Relaxed structures: MoAs2

Films of MoAs2 with (100) faces were cut to different thicknesses. Each has the bulk's composition, and bare surfaces. The in-plane lattice was held at the bulk's, and all atoms relaxed.

MoAs2 (I4/mmm), relaxed in PBEsol (VASP):
{"group": "I4/mmm", "cell": {"a": 3.353, "c": 8.408}, "sites": [["As", "4e", 0, 0, 0.3373], ["Mo", "2a", 0, 0, 0]]}

The (100) surface of MoAs2 (I4/mmm), 5.0 Å film, relaxed in PBEsol (VASP):
9
Lattice="8.4061 0 0 0 3.3532 0 0 0 16.3503" pbc="T T F"
As 1.235 1.677 6.351
As 7.172 1.677 6.351
Mo 4.203 1.677 7.054
Mo 0 0 8.175
As 2.562 0 8.175
As 5.844 0 8.175
Mo 4.203 1.677 9.296
As 1.235 1.677 10
As 7.172 1.677 10

The (100) surface of MoAs2 (I4/mmm), 6.7 Å film, relaxed in PBEsol (VASP):
12
Lattice="8.4061 0 0 0 3.3532 0 0 0 18.0254" pbc="T T F"
As 1.309 1.677 6.44
As 7.098 1.677 6.44
Mo 4.203 1.677 6.902
Mo 0 0 8.08
As 2.783 0 8.08
As 5.623 0 8.08
As 1.42 1.677 9.946
Mo 4.203 1.677 9.946
As 6.987 1.677 9.946
Mo 0 0 11.123
As 2.895 0 11.585
As 5.512 0 11.585

The (100) surface of MoAs2 (I4/mmm), 8.4 Å film, relaxed in PBEsol (VASP):
15
Lattice="8.4061 0 0 0 3.3532 0 0 0 19.7006" pbc="T T F"
As 1.32 1.677 6.435
As 7.086 1.677 6.435
Mo 4.203 1.677 6.839
As 2.814 0 8.106
As 5.592 0 8.106
Mo 0 0 8.202
As 1.368 1.677 9.85
Mo 4.203 1.677 9.85
As 7.038 1.677 9.85
Mo 0 0 11.499
As 2.814 0 11.595
As 5.592 0 11.595
Mo 4.203 1.677 12.862
As 1.32 1.677 13.266
As 7.086 1.677 13.266
